Computed properties of YCu4Ga6 (P-6m2)

The starting structure is a calculated one from the Alexandria database (agm003662785).

The geometry is from r2SCAN (our DFT code, 500 eV cutoff) under symmetry constraints. Values from PBEsol (our DFT code), the machine-learned potential MACE-MPA-0 and the hybrid HSE06 (our DFT code) follow a separate relaxation.

Computing times, on virtual CPUs of a shared AMD EPYC server
Method | k-points | One run
r2SCAN (our DFT code) | 5×5×8 | 66 s on 1 CPU
r2SCAN (GPAW) | 5×5×8 | not given
PBEsol (our DFT code) | 5×5×8 | 38 s on 1 CPU
r2SCAN+SOC (our DFT code) | 5×5×8 | 75 s on 2 CPUs
rMGGAC (VASP) | 5×5×8 | not given
HSE06 (our DFT code) | 5×5×8 | 64 s on 8 CPUs
MACE-MPA-0 | n/a | under 1 s on 1 CPU
One run is the wall time to compute the 11-atom cell from scratch, at fixed geometry with those k-points, plus any analysis of its bands, orbitals and charges, which differs between methods.

HSE06 tends to make a metal's bands too wide and its moments too large, so a GGA is often nearer to measurement. The density of states is a broadened average over interpolated bands, and can be 20% or more from the value at the Fermi level itself. A review of the runs doubts the density of states from rMGGAC (VASP), as the run may have ended in a false, metastable or unconverged electronic or spin state.

Hexagonal, P-6m2 (No. 187), with a = 7.029 Å, c = 3.979 Å
Cu 1a (0, 0, 0), 3k (0.0844, 0.5422, 1/2)
Ga 3j (0.2015, 0.4031, 0), 3k (0.2715, 0.1358, 1/2)
Y 1e (2/3, 1/3, 0)

At 0 K, PBEsol finds no imaginary vibration at the zone centre.

Method | Formation energy (eV/atom) | Bulk modulus (GPa) | Density of states within 0.4 eV of E_F (states/eV per atom)
r2SCAN | −0.236 | n/a | 0.29
PBEsol | −0.261 | 102 | 0.31
MACE-MPA-0 | −0.241 | 84 | n/a
HSE06 | −0.253 | 92 | 0.27